LaErAg2Si2 (P-3m1)

This crystal was modelled from LaYCu2Si2 (P-3m1) by replacing Y by Er, then replacing Cu by Ag.

PBEsol: plane-wave DFT, gave the structure
HSE06: hybrid DFT, at the PBEsol geometry
PET-OMat-S: machine-learned potential, relaxed for itself

Computing times, on virtual CPUs of a shared AMD EPYC server
Method | k-points | One run
PBEsol | 11×11×5 | 90 s on 2 CPUs
r2SCAN | 11×11×5 | 86 s on 2 CPUs
HSE06 | 9×9×4 | 6.5 min on 12 CPUs
HISS | 9×9×4 | 8.2 min on 12 CPUs
PET-OMat-S | n/a | under 1 s on 1 CPU
One run is the wall time to compute the 6-atom cell from scratch, at fixed geometry with those k-points, plus any analysis of its bands, orbitals and charges, which differs between methods.

A machine-learned potential finds that this structure, once disturbed, distorts and gains at least 6 meV per atom. PBEsol: Without U the 4f levels lie too near the Fermi level. HSE06: An open 4f shell can settle in one of several states, which need not be the lowest. HSE06 tends to make a metal's bands too wide and its moments too large, so a GGA is often nearer to measurement. Bulk LaErAg2Si2 was computed with parallel spins. At its relaxed geometry under PBEsol, the lower of two antiparallel starts ends within 15 meV per magnetic atom, so the true order is left open. The k-mesh alone can make changes of about 3% in the density of states, so its trend here is hardly resolved.

data_LaErAg2Si2
_symmetry_space_group_name_H-M 'P-3m1'
_symmetry_Int_Tables_number 164
_cell_length_a 4.389
_cell_length_b 4.389
_cell_length_c 7.648
_cell_angle_alpha 90
_cell_angle_beta 90
_cell_angle_gamma 120
loop_
_atom_site_label
_atom_site_fract_x
_atom_site_fract_y
_atom_site_fract_z
Si1 0.6667 0.3333 0.2589
Ag1 0.3333 0.6667 0.2774
Er1 0 0 0.5
La1 0 0 0

At 0 K, PET-OMat-S finds it unstable, with imaginary vibration at the zone centre (down to 86i cm⁻¹).

Formation energy (eV/atom): PBEsol gives −0.595, PET-OMat-S gives −0.558
Spin moment per atom (μB): PBEsol gives 0.44, HSE06 gives 0.51
Volume per atom (Å³): PBEsol gives 21.27, PET-OMat-S gives 21.89
Bulk modulus (GPa): PET-OMat-S gives 80

It has no band gap in PBEsol, and the states at the Fermi level are mainly Er f. It has none in HSE06 or HISS either.